Relaxed structures: IrCuZnGa

In IrCuZnGa, every Zn atom was replaced by Mg, Cd or Hg. Each began in the structure of IrCuZnGa, and the atoms and the lattice relaxed within its symmetry.

IrCuMgGa (I-4m2), relaxed in PBEsol (VASP):
{"group": "I-4m2", "cell": {"a": 3.934, "c": 7.191}, "sites": [["Cu", "2b", 0, 0, 0.5], ["Ga", "2c", 0, 0.5, 0.25], ["Ir", "2a", 0, 0, 0], ["Mg", "2d", 0, 0.5, 0.75]]}

IrCuCdGa (I-4m2), relaxed in PBEsol (VASP):
{"group": "I-4m2", "cell": {"a": 3.921, "c": 7.644}, "sites": [["Cd", "2d", 0, 0.5, 0.75], ["Cu", "2b", 0, 0, 0.5], ["Ga", "2c", 0, 0.5, 0.25], ["Ir", "2a", 0, 0, 0]]}

IrCuHgGa (I-4m2), unstable to distortion according to a learned potential, relaxed in PBEsol (VASP):
{"group": "I-4m2", "cell": {"a": 3.918, "c": 7.801}, "sites": [["Cu", "2b", 0, 0, 0.5], ["Ga", "2c", 0, 0.5, 0.25], ["Hg", "2d", 0, 0.5, 0.75], ["Ir", "2a", 0, 0, 0]]}

IrCuCdGa (I-4m2), held on the lattice of IrCuZnGa, relaxed in r2SCAN (VASP):
{"group": "I-4m2", "cell": {"a": 3.821, "c": 7.305}, "sites": [["Cd", "2d", 0, 0.5, 0.75], ["Cu", "2b", 0, 0, 0.5], ["Ga", "2c", 0, 0.5, 0.25], ["Ir", "2a", 0, 0, 0]]}

IrCuCdGa (I-4m2), held on the lattice of IrCuZnGa, relaxed in PBEsol (VASP):
{"group": "I-4m2", "cell": {"a": 3.791, "c": 7.335}, "sites": [["Cd", "2d", 0, 0.5, 0.75], ["Cu", "2b", 0, 0, 0.5], ["Ga", "2c", 0, 0.5, 0.25], ["Ir", "2a", 0, 0, 0]]}
